Relaxed structures from a DFT study of interstitial Ta in InP (F-43m)

They can include metastable forms and reference structures, such as a clean host or a free molecule. Learned potentials proposed many of the starting structures, and made any amorphous part.

A periodic cell (In27P27Ta, charge +3), relaxed in r2SCAN+rVV10:
55
Lattice="-8.8286 0 8.8286 0 8.8286 8.8286 -8.8286 8.8286 0" pbc="T T T"
In -0.056 0.1 0.05
In -5.89 5.885 0.212
In -2.875 0.098 2.86
In -8.81 5.889 2.943
In -2.942 5.851 2.946
In -5.897 8.797 2.933
In -5.858 2.938 2.957
P -4.41 4.406 4.413
P -7.345 7.337 4.406
P -10.273 10.309 4.424
In -5.876 0.138 5.873
In -8.791 2.937 5.888
In -2.952 2.941 5.857
In -11.539 5.884 5.868
In -5.875 5.884 5.872
In -0.19 5.889 5.886
In -8.818 8.801 5.852
In -2.929 8.795 5.898
In -5.871 11.488 5.879
P -7.334 4.405 7.336
P -4.402 7.333 7.344
P -10.26 7.368 7.388
P -7.38 10.229 7.387
P -13.209 10.293 7.365
P -10.316 13.194 7.371
In -11.73 2.944 8.848
In -5.883 2.944 8.792
In -8.797 5.853 8.805
In -2.941 5.887 8.808
In -11.753 8.829 8.828
In -5.848 8.794 8.819
In -8.819 11.756 8.818
P -10.29 4.433 10.284
P -13.193 7.365 10.317
P -7.378 7.367 10.269
P -16.143 10.306 10.298
P -10.29 10.296 10.287
P -4.43 10.311 10.272
P -13.205 13.196 10.266
P -7.374 13.188 10.326
P -10.288 16.159 10.289
In -5.862 5.891 11.563
In -8.854 2.942 11.71
In -8.831 8.832 11.746
In -11.759 11.754 11.76
P -10.309 7.366 13.197
P -13.193 10.229 13.198
P -7.367 10.29 13.209
P -10.255 13.189 13.208
P -13.232 16.059 13.275
P -16.054 13.237 13.358
Ta -14.699 14.69 14.709
P -10.302 10.31 16.148
P -13.346 13.263 16.06
P -16.14 16.06 16.168

A periodic cell (In27P27Ta, charge +3, atomic moments summing to 1.1 μB), relaxed in r2SCAN+rVV10:
55
Lattice="-8.8286 0 8.8286 0 8.8286 8.8286 -8.8286 8.8286 0" pbc="T T T"
In -2.916 2.929 0.044
In -5.938 5.922 0.2
In -2.877 0.119 2.886
In -8.819 5.898 2.945
In -5.88 2.949 2.971
In -2.958 5.862 2.965
In -5.895 8.794 2.951
P -4.418 4.404 4.427
P -7.349 7.335 4.418
P -10.268 10.319 4.454
In -11.568 5.912 5.837
In -5.883 0.149 5.886
In -2.961 2.948 5.884
In -8.807 2.951 5.893
In -5.884 5.879 5.888
In -0.2 5.91 5.937
In -8.814 8.797 5.87
In -2.949 8.797 5.903
In -5.887 11.525 5.879
P -7.349 4.407 7.352
P -4.414 7.336 7.357
P -10.276 7.37 7.387
P -7.384 10.244 7.392
P -13.216 10.296 7.382
P -10.33 13.2 7.396
In -5.89 2.948 8.804
In -8.811 5.864 8.812
In -2.949 5.897 8.829
In -11.76 8.83 8.837
In -5.87 8.794 8.822
In -8.828 11.757 8.832
In -8.888 0.119 8.883
P -10.301 4.441 10.299
P -13.206 7.366 10.322
P -7.389 7.369 10.282
P -16.141 10.309 10.32
P -10.297 10.294 10.298
P -4.455 10.31 10.287
P -13.213 13.199 10.274
P -7.383 13.198 10.33
P -10.295 16.179 10.301
In -5.828 5.925 11.576
In -8.859 2.932 11.725
In -8.838 8.834 11.762
In -11.765 11.757 11.765
P -10.317 7.37 13.214
P -13.205 10.243 13.21
P -7.381 10.298 13.223
P -10.267 13.201 13.208
P -13.238 16.139 13.248
P -16.107 13.273 13.33
Ta -14.712 14.699 14.716
P -10.326 10.321 16.15
P -13.32 13.279 16.096
P -16.183 16.134 16.187

A periodic cell (In27P27Ta, charge +1), relaxed in r2SCAN+rVV10:
55
Lattice="-8.8286 0 8.8286 0 8.8286 8.8286 -8.8286 8.8286 0" pbc="T T T"
In -3.028 3.038 0.052
In -0.158 0.255 0.151
In -8.854 5.944 2.926
In -5.919 8.766 2.887
In -3.008 0.167 3.002
In -5.94 3.003 2.964
In -0.06 3.041 3.006
In -2.977 5.919 2.984
P -4.441 4.425 4.439
P -7.374 7.357 4.425
P -10.303 10.358 4.493
In -11.616 5.901 5.774
In -5.79 11.434 5.785
In -8.852 2.961 5.91
In -2.965 3.005 5.935
In -5.903 5.897 5.902
In -8.841 8.82 5.894
In -2.878 8.752 5.919
In -5.981 0.173 5.985
In -8.799 14.749 6.099
P -7.366 4.413 7.369
P -10.305 7.342 7.367
P -4.422 7.354 7.375
P -13.223 10.329 7.408
P -7.361 10.272 7.361
P -10.307 13.255 7.423
In -8.835 5.875 8.839
In -2.918 5.942 8.848
In -11.803 8.788 8.841
In -5.896 8.817 8.838
In -8.832 11.758 8.835
In -6.088 14.781 8.826
In -5.907 2.961 8.851
P -10.339 4.456 10.326
P -13.285 7.287 10.257
P -7.36 7.338 10.309
P -10.272 10.223 10.288
P -4.499 10.355 10.304
P -13.158 13.204 10.261
P -7.421 13.264 10.309
P -16.193 10.396 10.406
P -10.38 16.276 10.381
In -5.751 5.897 11.604
In -11.736 11.716 11.743
In -8.836 8.774 11.814
P -13.132 10.118 13.145
P -7.407 10.328 13.23
P -15.929 13.171 13.226
P -10.268 13.212 13.175
P -10.24 7.268 13.302
P -13.306 16.181 13.316
Ta -14.771 14.569 14.746
P -13.276 13.201 15.953
P -10.412 10.399 16.192
P -16.309 16.457 16.326

A periodic cell (In27P27Ta, charge +1, atomic moments summing to 1.1 μB), relaxed in r2SCAN+rVV10:
55
Lattice="-8.8286 0 8.8286 0 8.8286 8.8286 -8.8286 8.8286 0" pbc="T T T"
In -3.002 3.014 0.042
In -0.149 0.162 0.122
In -5.996 6.023 0.081
In -8.821 5.908 2.933
In -5.921 8.807 2.923
In -3.013 0.071 2.954
In -5.906 2.985 2.965
In -0.045 3.017 2.971
In -2.965 5.904 2.977
P -4.431 4.429 4.439
P -7.368 7.356 4.424
P -10.32 10.31 4.432
In -11.616 5.925 5.805
In -5.886 11.502 5.809
In -8.83 2.954 5.914
In -2.952 2.972 5.893
In -5.9 5.902 5.904
In -8.855 8.82 5.877
In -2.923 8.805 5.914
In -5.932 0.135 5.978
In -0.06 5.93 5.98
P -7.361 4.418 7.376
P -10.298 7.358 7.379
P -4.416 7.354 7.373
P -7.381 10.249 7.372
P -13.218 10.333 7.397
P -10.306 13.238 7.384
In -5.903 2.956 8.85
In -8.833 5.885 8.843
In -2.936 5.906 8.835
In -11.777 8.828 8.84
In -5.893 8.81 8.844
In -8.811 11.783 8.826
P -10.333 4.45 10.316
P -7.369 7.349 10.315
P -13.24 7.361 10.312
P -10.269 10.282 10.294
P -4.474 10.334 10.299
P -13.192 13.209 10.284
P -7.362 13.261 10.298
P -16.203 10.354 10.36
P -10.354 16.205 10.361
In -5.848 5.86 11.659
In -8.824 8.824 11.794
In -11.744 11.748 11.762
P -13.187 10.2 13.181
P -7.371 10.319 13.248
P -10.258 13.216 13.208
P -10.284 7.343 13.261
P -16.06 13.204 13.27
P -13.303 16.149 13.297
Ta -14.75 14.652 14.872
P -13.267 13.184 15.973
P -10.378 10.373 16.196
P -16.31 16.358 16.284

A periodic cell (In27P27Ta, charge -1), relaxed in r2SCAN+rVV10:
55
Lattice="-8.8286 0 8.8286 0 8.8286 8.8286 -8.8286 8.8286 0" pbc="T T T"
In -5.854 5.845 0.07
In -5.871 3.032 2.917
P -7.385 7.316 4.348
P -10.277 10.271 4.271
P -4.333 4.435 4.403
In -5.869 5.897 5.84
In -8.928 8.763 5.801
In -6.076 11.417 5.802
In -11.477 11.92 5.78
In -5.487 0.595 5.929
In -8.872 3.001 5.874
In -8.885 15.241 6.508
P -7.342 4.421 7.327
P -4.406 7.343 7.332
P -10.297 7.268 7.36
P -7.457 10.092 7.408
P -12.872 10.635 7.521
P -10.217 13.309 7.459
In -0.248 8.542 8.491
In -5.954 2.874 8.8
In -11.783 3.001 8.831
In -11.695 8.806 8.836
In -8.831 11.707 8.837
In -11.85 14.641 8.843
In -8.781 5.877 8.862
In -5.885 8.735 8.867
P -16.305 10.044 9.992
P -4.47 10.347 10.248
P -10.244 4.37 10.294
P -13.126 7.277 10.296
P -13.292 13.138 10.254
P -7.398 13.263 10.278
P -10.445 16.163 10.312
P -7.266 7.242 10.401
P -10.204 10.217 10.388
In -14.799 8.735 11.574
In -17.449 11.711 11.644
In -3.073 8.803 11.727
In -11.806 11.705 11.727
In -8.915 14.73 11.719
In -11.609 5.887 11.813
In -14.661 14.484 11.836
In -8.677 8.78 11.872
P -13.341 10.177 13.101
P -10.345 13.218 13.176
P -10.198 7.368 13.334
P -7.302 10.418 13.274
P -13.291 16.36 13.451
P -16.593 13.104 13.696
In -11.806 8.856 14.644
Ta -14.743 14.478 14.557
In -11.733 14.739 14.616
P -13.437 13.078 16.009
P -15.423 16.319 15.982
P -10.41 10.392 16.116

A periodic cell (In27P27Ta, charge -1, atomic moments summing to 1 μB), relaxed in r2SCAN+rVV10:
55
Lattice="-8.8286 0 8.8286 0 8.8286 8.8286 -8.8286 8.8286 0" pbc="T T T"
In -3.095 3.12 0.076
In -0.296 0.466 0.326
In -2.988 5.952 2.99
In -0.142 3.037 3.16
P -4.442 4.399 4.43
P -7.369 7.338 4.391
P -10.427 10.232 4.465
In -5.813 11.416 5.653
In -11.516 5.861 5.772
In -8.808 2.93 5.929
In -5.892 5.893 5.89
In -8.868 8.787 5.866
In -11.862 11.735 5.949
P -4.385 7.359 7.339
P -7.354 10.262 7.285
P -10.244 13.23 7.261
P -7.341 4.414 7.4
P -10.271 7.317 7.413
P -13.317 10.252 7.427
In -11.644 14.733 8.726
In -5.889 8.832 8.787
In -8.818 11.776 8.776
In -8.788 5.873 8.908
In -11.818 8.782 8.857
In -14.728 11.782 8.913
P -13.321 7.234 10.208
P -13.068 13.221 10.206
P -7.331 13.255 10.211
P -7.283 7.355 10.335
P -10.224 10.219 10.256
P -4.511 10.352 10.293
P -10.375 16.233 10.349
P -10.336 4.456 10.367
P -16.224 10.488 10.525
In -14.444 14.751 11.61
In -14.746 8.748 11.657
In -3.079 8.833 11.734
In -11.693 11.712 11.725
In -8.786 14.735 11.659
In -8.8 8.794 11.835
In -5.976 11.795 11.807
P -15.883 13.116 13.034
P -13.097 10.074 13.088
P -10.17 13.189 13.142
P -10.208 7.26 13.303
P -7.335 10.248 13.323
P -13.199 16.252 13.424
Ta -14.598 14.484 14.549
In -11.649 8.784 14.737
In -17.408 14.838 14.912
In -14.951 17.528 15.006
P -13.183 13.093 15.835
P -10.474 10.5 16.224
P -16.662 16.606 16.62
In -14.967 14.868 17.392

A periodic cell (In27P27Ta, charge -3, atomic moments summing to 1.1 μB), relaxed in r2SCAN+rVV10:
55
Lattice="-8.8286 0 8.8286 0 8.8286 8.8286 -8.8286 8.8286 0" pbc="T T T"
In -2.816 5.824 3.051
In -8.664 11.64 3.215
P -10.495 10.042 4.224
P -4.408 4.332 4.424
P -7.38 7.316 4.365
In -8.983 8.744 5.83
In -11.778 11.568 5.796
In -5.886 5.872 5.859
In -8.978 14.684 6.068
In -11.696 5.524 6.239
In -14.742 9.003 6.196
P -7.459 10.323 7.122
P -4.42 7.36 7.319
P -7.317 4.373 7.37
P -10.341 13.022 7.352
P -10.201 7.2 7.481
P -13.128 10.321 7.575
In -5.869 9.043 8.603
In -2.941 5.786 8.717
In -11.681 3.31 8.792
In -8.839 11.559 8.844
In -11.654 8.718 8.93
In -14.698 11.793 8.929
In -5.789 14.495 8.892
In -8.628 5.882 9.005
P -4.326 10.43 10.112
P -10.248 16.097 10.122
P -7.066 7.487 10.177
P -16.204 10.231 10.241
P -13.168 7.197 10.328
P -7.412 13.11 10.31
P -13.143 13.207 10.322
P -10.056 4.368 10.501
P -10.129 10.074 10.483
In -3.185 8.564 11.496
In -13.961 15.282 11.59
In -14.692 8.758 11.676
In -11.723 11.634 11.746
In -5.833 11.685 11.719
In -8.857 14.686 11.717
In -8.581 8.441 12.004
P -7.616 5.869 12.728
P -13.392 10.354 13.162
P -10.316 13.199 13.233
P -7.274 10.242 13.296
P -10.431 7.413 13.455
In -15.414 11.924 13.959
P -12.989 16.348 13.986
Ta -14.775 14.715 14.39
In -11.936 8.989 14.709
In -8.803 11.752 14.682
P -13.668 12.916 15.918
P -10.347 10.377 16.17
P -16.094 16.094 16.302
In -8.864 8.86 17.573

A periodic cell (In27P27Ta, charge +5), relaxed in r2SCAN+rVV10:
55
Lattice="-8.8286 0 8.8286 0 8.8286 8.8286 -8.8286 8.8286 0" pbc="T T T"
In -0.102 0.09 0.104
In -2.832 2.821 0.087
In -5.867 5.898 0.256
In -2.814 0.088 2.826
In -0.086 2.819 2.838
In -5.856 2.95 2.959
In -2.956 5.845 2.96
In -8.778 5.87 2.967
In -5.882 8.776 2.969
P -4.403 4.392 4.414
P -7.328 7.318 4.421
P -10.276 10.267 4.471
In -5.877 0.253 5.87
In -8.792 2.953 5.885
In -2.954 2.95 5.87
In -11.491 5.899 5.883
In -5.87 5.854 5.875
In -0.254 5.902 5.863
In -8.775 8.775 5.874
In -2.966 8.78 5.881
In -5.874 11.495 5.874
P -7.338 4.395 7.34
P -4.411 7.32 7.332
P -10.249 7.39 7.41
P -13.189 10.311 7.393
P -7.378 10.251 7.389
P -10.311 13.196 7.372
In -5.887 2.952 8.794
In -8.788 5.847 8.79
In -2.962 5.874 8.784
In -5.859 8.778 8.782
In -11.737 8.85 8.846
In -8.817 11.769 8.82
P -7.407 7.397 10.247
P -10.285 4.438 10.291
P -13.171 7.387 10.332
P -16.115 10.269 10.299
P -10.293 10.333 10.286
P -4.454 10.268 10.286
P -13.209 13.198 10.262
P -7.364 13.19 10.32
P -10.284 16.094 10.295
In -5.887 5.903 11.492
In -8.85 8.857 11.728
In -11.763 11.771 11.757
P -10.327 7.394 13.169
P -13.193 10.251 13.193
P -7.392 10.316 13.183
P -10.26 13.194 13.206
P -16.092 13.304 13.313
P -13.308 16.088 13.312
Ta -14.7 14.689 14.707
P -10.293 10.271 16.117
P -13.308 13.303 16.096
P -16.095 16.088 16.099

A periodic cell (In27P27Ta, charge -2, atomic moments summing to 0.5 μB), relaxed in r2SCAN+rVV10:
55
Lattice="-8.8286 0 8.8286 0 8.8286 8.8286 -8.8286 8.8286 0" pbc="T T T"
In -2.787 5.826 3.087
In -8.701 11.551 3.122
P -10.505 10.006 4.222
P -4.396 4.334 4.424
P -7.368 7.303 4.364
In -8.972 8.72 5.825
In -11.759 11.578 5.774
In -5.879 5.866 5.856
In -3.144 9.029 5.904
In -0.199 5.982 6.156
In -14.673 9.001 6.191
In -11.645 5.472 6.303
P -7.493 10.339 7.114
P -4.43 7.355 7.323
P -10.335 13.033 7.342
P -7.302 4.371 7.368
P -10.19 7.218 7.496
P -13.071 10.313 7.58
In -5.877 9.061 8.575
In -2.978 5.755 8.718
In -11.716 3.382 8.797
In -8.842 11.578 8.856
In -14.708 11.77 8.916
In -5.654 14.384 8.921
In -8.618 5.861 8.999
In -11.619 8.719 8.972
P -4.339 10.448 10.089
P -10.254 16.048 10.103
P -7.115 7.529 10.169
P -16.197 10.161 10.191
P -7.38 13.107 10.302
P -13.127 7.19 10.351
P -13.188 13.213 10.363
P -10.044 4.381 10.515
P -10.126 10.103 10.51
In -3.152 8.597 11.412
In -5.175 6.525 11.497
In -14.682 8.734 11.674
In -5.824 11.681 11.731
In -8.825 14.683 11.711
In -11.721 11.656 11.782
In -8.585 8.489 12.032
P -7.614 5.927 12.798
P -13.426 10.38 13.156
P -10.289 13.211 13.232
P -7.241 10.24 13.326
P -10.439 7.465 13.47
In -15.53 11.932 13.906
P -13.026 16.177 13.866
Ta -14.845 14.747 14.542
In -8.791 11.753 14.687
P -13.724 12.863 15.775
P -10.366 10.411 16.169
P -15.991 16.089 16.377
In -8.934 8.837 17.54

A periodic cell (In27P27Ta, charge -2, atomic moments summing to 1.6 μB), relaxed in r2SCAN+rVV10:
55
Lattice="-8.8286 0 8.8286 0 8.8286 8.8286 -8.8286 8.8286 0" pbc="T T T"
In -0.061 0.057 0.043
In -5.849 5.756 0.11
In -2.833 5.823 3.021
P -4.4 4.34 4.416
P -7.379 7.309 4.39
P -10.287 10.25 4.371
In -5.884 5.851 5.856
In -14.627 8.819 5.917
In -8.891 8.757 5.893
In -3.112 8.987 5.902
In -11.768 11.66 5.854
In -0.254 6.01 6.154
P -7.406 10.345 7.199
P -7.315 4.331 7.338
P -4.413 7.336 7.314
P -10.249 7.21 7.412
P -13.143 10.181 7.415
P -10.331 13.079 7.416
In -5.831 8.992 8.611
In -11.677 3.237 8.816
In -2.954 5.835 8.773
In -14.707 11.647 8.793
In -8.694 5.826 8.911
In -11.666 8.72 8.912
In -8.828 11.589 8.877
P -7.105 7.424 10.078
P -4.36 10.39 10.174
P -13.13 13.062 10.217
P -13.182 7.239 10.345
P -16.19 10.262 10.299
P -7.408 13.145 10.334
P -10.335 16.133 10.273
P -10.076 4.355 10.48
P -10.135 10.053 10.454
In -5.54 5.986 11.495
In -14.694 8.773 11.724
In -2.935 8.918 11.665
In -11.706 11.59 11.77
In -5.862 11.701 11.754
In -8.878 14.665 11.78
In -8.561 8.403 11.969
In -17.314 11.85 12.102
P -7.73 5.939 12.839
P -13.385 10.363 13.208
P -13.008 16.131 13.234
P -7.285 10.209 13.26
P -10.296 13.129 13.252
P -10.486 7.448 13.408
In -15.29 11.964 14.136
Ta -14.803 14.768 14.525
In -8.787 11.677 14.7
In -11.724 14.507 14.853
P -13.531 13.04 16.043
P -10.345 10.341 16.208
P -16.17 16.145 16.353

A periodic cell (In27P27Ta, atomic moments summing to 0.5 μB), relaxed in r2SCAN+rVV10:
55
Lattice="-8.8286 0 8.8286 0 8.8286 8.8286 -8.8286 8.8286 0" pbc="T T T"
In -3.098 3.096 0.128
In -0.353 0.44 0.368
In -5.93 8.764 2.837
In -3.038 0.14 3.041
In -5.988 2.996 2.991
In -3 5.989 2.99
In -0.126 3.095 3.086
P -4.433 4.423 4.425
P -7.361 7.35 4.404
P -10.337 10.341 4.521
In -11.488 5.778 5.727
In -5.713 11.393 5.724
In -8.817 2.882 5.935
In -5.892 5.891 5.89
In -8.819 8.812 5.883
In -2.829 8.759 5.939
In -2.995 3.001 5.973
P -10.294 7.317 7.333
P -13.295 10.237 7.334
P -7.315 10.272 7.324
P -10.217 13.291 7.32
P -7.358 4.401 7.363
P -4.401 7.346 7.365
In -8.826 5.872 8.829
In -11.815 8.787 8.805
In -5.88 8.806 8.827
In -14.75 11.716 8.813
In -8.802 11.786 8.793
In -11.67 14.757 8.787
P -13.092 13.129 10.149
P -13.314 7.281 10.202
P -10.22 10.2 10.216
P -7.332 13.288 10.22
P -7.329 7.312 10.302
P -4.52 10.339 10.345
P -10.351 4.499 10.351
P -16.225 10.494 10.501
P -10.446 16.258 10.453
In -5.721 5.778 11.498
In -11.691 11.675 11.693
In -8.788 14.756 11.679
In -8.814 8.785 11.811
P -13.077 10.055 13.09
P -10.144 13.124 13.101
P -15.899 13.117 13.183
P -13.226 16.041 13.244
P -10.208 7.277 13.308
P -7.346 10.237 13.295
Ta -14.576 14.49 14.579
In -14.937 17.505 14.925
In -17.411 14.914 14.95
P -13.174 13.13 15.9
P -10.497 10.488 16.242
P -16.63 16.666 16.627
In -14.968 14.907 17.416

A periodic cell (In27P27Ta, charge +2, atomic moments summing to 0.5 μB), relaxed in r2SCAN+rVV10:
55
Lattice="-8.8286 0 8.8286 0 8.8286 8.8286 -8.8286 8.8286 0" pbc="T T T"
In -5.945 5.905 0.174
In -2.885 0.122 2.881
In -2.942 5.854 2.946
In -5.894 8.793 2.929
In -5.869 2.927 2.959
P -4.408 4.396 4.413
P -7.346 7.331 4.404
P -10.248 10.331 4.421
In -11.572 5.899 5.815
In -5.866 0.063 5.87
In -8.793 2.928 5.883
In -2.948 2.928 5.866
In -5.874 5.875 5.875
In -0.164 5.898 5.941
In -8.821 8.8 5.853
In -2.927 8.791 5.899
In -5.878 11.505 5.874
P -7.337 4.399 7.341
P -4.401 7.326 7.352
P -10.268 7.351 7.366
P -7.375 10.224 7.386
P -13.217 10.27 7.352
P -10.32 13.184 7.384
In -5.875 2.929 8.79
In -11.763 2.984 8.825
In -8.805 5.857 8.807
In -11.761 8.806 8.818
In -5.852 8.791 8.827
In -8.822 11.739 8.825
In -11.756 14.717 8.829
In -8.865 0.119 8.855
P -10.294 4.429 10.283
P -13.211 7.346 10.308
P -7.364 7.346 10.278
P -16.143 10.318 10.312
P -10.29 10.263 10.292
P -4.43 10.325 10.261
P -13.201 13.185 10.264
P -7.378 13.184 10.325
P -10.286 16.192 10.288
In -5.804 5.909 11.592
In -8.818 2.99 11.731
In -8.819 8.808 11.762
In -11.755 11.741 11.759
In -8.823 14.721 11.755
P -10.302 7.346 13.217
P -13.197 10.224 13.203
P -7.354 10.268 13.227
P -10.252 13.185 13.201
P -13.174 16.11 13.203
P -16.061 13.249 13.359
Ta -14.696 14.701 14.708
P -10.324 10.327 16.15
P -13.348 13.27 16.052
P -16.203 16.108 16.216

A periodic cell (In27P27Ta, charge +2, atomic moments summing to 1.7 μB), relaxed in r2SCAN+rVV10:
55
Lattice="-8.8286 0 8.8286 0 8.8286 8.8286 -8.8286 8.8286 0" pbc="T T T"
In -5.938 5.908 0.126
In -2.889 0.085 2.87
In -5.868 2.944 2.942
In -8.817 5.879 2.937
In -2.947 5.863 2.944
In -5.893 8.785 2.931
P -4.404 4.396 4.411
P -7.346 7.323 4.407
P -10.27 10.3 4.425
In -11.609 5.91 5.822
In -5.861 0.152 5.882
In -8.803 2.938 5.882
In -2.936 2.94 5.869
In -5.874 5.867 5.877
In -0.127 5.887 5.927
In -8.819 8.791 5.859
In -2.925 8.78 5.891
In -5.885 11.515 5.86
P -7.34 4.396 7.347
P -4.398 7.32 7.35
P -10.27 7.347 7.372
P -7.374 10.22 7.384
P -13.199 10.305 7.382
P -10.301 13.194 7.378
In -11.741 2.944 8.83
In -5.876 2.947 8.816
In -8.797 5.864 8.812
In -11.755 8.808 8.825
In -5.855 8.783 8.823
In -8.819 11.738 8.825
In -11.756 14.706 8.817
In -8.864 0.088 8.869
P -10.294 4.43 10.284
P -13.217 7.345 10.299
P -7.352 7.342 10.29
P -16.147 10.31 10.316
P -10.284 10.267 10.295
P -4.431 10.316 10.26
P -13.194 13.201 10.28
P -7.372 13.201 10.308
P -10.283 16.165 10.29
In -5.816 5.889 11.634
In -8.848 2.944 11.733
In -8.816 8.806 11.761
In -11.753 11.738 11.76
P -10.294 7.339 13.215
P -13.194 10.215 13.2
P -7.365 10.297 13.209
P -10.27 13.198 13.212
P -13.213 16.196 13.236
P -16.109 13.211 13.29
Ta -14.703 14.693 14.7
P -10.309 10.305 16.148
P -13.315 13.232 16.095
P -16.187 16.194 16.172

A periodic cell (In27P27Ta, charge +4, atomic moments summing to 0.6 μB), relaxed in r2SCAN+rVV10:
55
Lattice="-8.8286 0 8.8286 0 8.8286 8.8286 -8.8286 8.8286 0" pbc="T T T"
In -2.871 2.893 0.049
In -0.082 0.094 0.081
In -5.879 5.891 0.232
In -2.842 0.095 2.837
In -0.054 2.887 2.858
In -5.858 2.947 2.958
In -2.949 5.85 2.956
In -8.796 5.877 2.957
In -5.89 8.787 2.952
P -4.409 4.402 4.415
P -7.339 7.328 4.413
P -10.277 10.291 4.445
In -5.877 0.198 5.872
In -8.791 2.945 5.889
In -2.953 2.948 5.863
In -11.516 5.892 5.873
In -5.874 5.873 5.876
In -0.219 5.892 5.875
In -8.8 8.791 5.86
In -2.945 8.787 5.893
In -5.873 11.497 5.875
P -7.335 4.401 7.339
P -4.406 7.327 7.341
P -10.255 7.379 7.397
P -7.378 10.239 7.386
P -13.198 10.303 7.378
P -10.312 13.193 7.373
In -5.885 2.948 8.793
In -8.793 5.852 8.797
In -2.952 5.877 8.797
In -11.747 8.836 8.835
In -5.852 8.789 8.802
In -8.818 11.757 8.819
P -10.288 4.44 10.288
P -13.183 7.375 10.325
P -7.39 7.381 10.258
P -16.128 10.287 10.298
P -10.291 10.308 10.286
P -4.441 10.293 10.28
P -13.206 13.193 10.266
P -7.371 13.189 10.321
P -10.287 16.122 10.292
In -5.874 5.896 11.528
In -8.838 8.841 11.739
In -11.759 11.755 11.758
P -10.316 7.378 13.186
P -13.192 10.238 13.199
P -7.38 10.303 13.197
P -10.259 13.187 13.207
P -16.078 13.261 13.328
P -13.266 16.077 13.29
Ta -14.7 14.694 14.704
P -10.296 10.29 16.135
P -13.321 13.277 16.083
P -16.119 16.076 16.136

A periodic cell (In27P27Ta, charge +2, atomic moments summing to 0.6 μB), relaxed in r2SCAN+rVV10:
55
Lattice="-8.8286 0 8.8286 0 8.8286 8.8286 -8.8286 8.8286 0" pbc="T T T"
In -5.821 3.106 2.881
In -11.599 8.901 2.876
P -4.38 4.426 4.433
P -7.362 7.345 4.379
P -10.278 10.314 4.437
In -5.897 5.896 5.848
In -8.817 8.805 5.857
In -3.006 8.819 5.891
In -5.884 11.694 5.894
In -11.767 11.766 5.889
In -8.86 14.677 5.889
In -14.788 8.867 6.013
P -7.348 4.395 7.298
P -10.327 7.36 7.296
P -13.233 10.292 7.348
P -4.436 7.322 7.363
P -7.377 10.259 7.359
P -10.314 13.217 7.382
In -8.837 5.906 8.718
In -5.929 2.912 8.788
In -2.969 5.869 8.831
In -11.791 8.786 8.801
In -5.867 8.832 8.754
In -8.831 11.737 8.818
P -10.291 4.428 10.245
P -13.258 7.337 10.274
P -16.207 10.277 10.267
P -10.337 10.28 10.26
P -4.34 10.341 10.31
P -13.263 13.182 10.257
P -7.378 13.242 10.252
P -10.294 16.169 10.251
P -7.413 7.241 10.499
In -8.864 2.925 11.708
In -11.781 5.871 11.718
In -14.733 8.816 11.732
Ta -5.907 8.758 11.657
In -11.807 11.731 11.748
In -8.824 14.724 11.734
In -9.065 8.777 11.796
In -14.789 14.416 11.796
P -7.321 10.222 13.137
P -10.351 13.264 13.149
P -13.385 16.229 13.082
P -13.265 10.264 13.216
P -10.381 7.294 13.298
P -16.26 13.121 13.308
In -8.89 11.859 14.65
In -11.789 14.742 14.656
P -10.293 10.288 16.106
P -13.287 13.269 16.103
P -16.224 16.148 16.174
In -11.732 11.864 17.503
In -8.846 8.84 17.613
In -14.715 14.713 17.629

A periodic cell (In27P27Ta, charge +1), relaxed in r2SCAN+rVV10:
55
Lattice="-8.8286 0 8.8286 0 8.8286 8.8286 -8.8286 8.8286 0" pbc="T T T"
In -6.026 5.92 0.107
In -2.93 0.19 2.94
In -5.902 8.789 2.923
In -5.905 2.943 2.966
In -2.962 5.879 2.956
P -4.425 4.402 4.424
P -7.361 7.341 4.414
P -10.241 10.373 4.454
In -11.621 5.906 5.765
In -5.91 0.021 5.915
In -8.813 2.938 5.884
In -2.963 2.948 5.9
In -5.887 5.883 5.889
In -8.838 8.805 5.873
In -2.922 8.789 5.909
In -5.876 11.501 5.866
In -0.12 5.914 6.02
P -7.35 4.401 7.354
P -10.296 7.333 7.354
P -4.41 7.337 7.368
P -7.381 10.228 7.393
P -13.241 10.269 7.359
P -10.33 13.207 7.415
In -5.876 2.94 8.811
In -11.814 3.036 8.824
In -8.818 5.872 8.821
In -11.786 8.789 8.816
In -5.873 8.792 8.848
In -8.838 11.735 8.838
In -8.883 0.209 8.883
In -11.742 14.755 8.861
P -10.312 4.441 10.298
P -13.255 7.321 10.287
P -7.351 7.322 10.308
P -10.296 10.231 10.299
P -4.457 10.357 10.26
P -13.181 13.194 10.266
P -7.408 13.207 10.328
P -10.313 16.272 10.319
P -16.153 10.371 10.366
In -5.742 5.911 11.633
In -8.851 14.755 11.744
In -8.82 3.048 11.784
In -8.818 8.787 11.786
In -11.755 11.729 11.761
P -13.195 10.206 13.201
P -7.362 10.267 13.248
P -10.258 13.197 13.187
P -13.166 16.174 13.182
P -10.293 7.322 13.253
P -16.049 13.258 13.356
Ta -14.723 14.672 14.718
P -13.348 13.266 16.026
P -10.371 10.374 16.161
P -16.299 16.216 16.289
